Relaxed structures: CdZn3O4

One point defect at a time was put into CdZn3O4: O vacancy (site 1 of 4); O vacancy (site 2 of 4); Cd vacancy. The perfect cell has 32 atoms. Its lattice was held, and the atoms relaxed.

A neutral O vacancy (site 1 of 4) in CdZn3O4 (P3m1), 32-atom cell, relaxed in PBEsol (VASP):
{"group": "P3m1", "cell": {"a": 6.599, "c": 10.904}, "sites": [["Cd", "1a", 0, 0, 0.796], ["Cd", "3d", 0.0011, 0.5006, 0.7513], ["O", "1a", 0, 0, 0.4285], ["O", "1c", "2/3", "1/3", 0.1955], ["O", "1c", "2/3", "1/3", 0.6618], ["O", "3d", 0.0043, 0.5022, 0.4315], ["O", "3d", 0.1554, 0.3108, 0.6725], ["O", "3d", 0.1657, 0.3315, 0.188], ["O", "3d", 0.5003, 0.0006, 0.9566], ["Zn", "1a", 0, 0, 0.2492], ["Zn", "1c", "2/3", "1/3", 0.0144], ["Zn", "1c", "2/3", "1/3", 0.4837], ["Zn", "3d", 0.0023, 0.5012, 0.2502], ["Zn", "3d", 0.1641, 0.3282, 0.493], ["Zn", "3d", 0.1646, 0.3292, 0.0075]]}

A neutral O vacancy (site 2 of 4) in CdZn3O4 (P3m1), 32-atom cell, relaxed in PBEsol (VASP):
{"group": "P3m1", "cell": {"a": 6.599, "c": 10.904}, "sites": [["Cd", "1a", 0, 0, 0.7572], ["Cd", "3d", 0.0054, 0.5027, 0.7541], ["O", "1a", 0, 0, 0.9578], ["O", "1c", "2/3", "1/3", 0.1925], ["O", "1c", "2/3", "1/3", 0.6681], ["O", "3d", 0.0027, 0.5013, 0.9579], ["O", "3d", 0.163, 0.326, 0.1995], ["O", "3d", 0.1641, 0.3283, 0.6594], ["O", "3d", 0.5001, 0.0002, 0.4311], ["Zn", "1a", 0, 0, 0.28], ["Zn", "1c", "2/3", "1/3", 0.0112], ["Zn", "1c", "2/3", "1/3", 0.4893], ["Zn", "3d", 0.161, 0.322, 0.4809], ["Zn", "3d", 0.1654, 0.3307, 0.0181], ["Zn", "3d", 0.5007, 0.0014, 0.2498]]}

A neutral Cd vacancy in CdZn3O4 (P3m1), 32-atom cell, spin-polarized, relaxed in PBEsol (VASP):
{"group": "P3m1", "cell": {"a": 6.599, "c": 10.904}, "sites": [["Cd", "3d", 0.0032, 0.5016, 0.7548], ["O", "1a", 0, 0, 0.4272], ["O", "1a", 0, 0, 0.9757], ["O", "1c", "2/3", "1/3", 0.195], ["O", "1c", "2/3", "1/3", 0.6663], ["O", "3d", 0.0004, 0.5002, 0.432], ["O", "3d", 0.0004, 0.5002, 0.9576], ["O", "3d", 0.165, 0.3301, 0.6657], ["O", "3d", 0.1684, 0.3369, 0.1956], ["Zn", "1a", 0, 0, 0.2442], ["Zn", "1c", "2/3", "1/3", 0.0127], ["Zn", "1c", "2/3", "1/3", 0.488], ["Zn", "3d", 0.0009, 0.5004, 0.2507], ["Zn", "3d", 0.1643, 0.3287, 0.4906], ["Zn", "3d", 0.1644, 0.3289, 0.011]]}
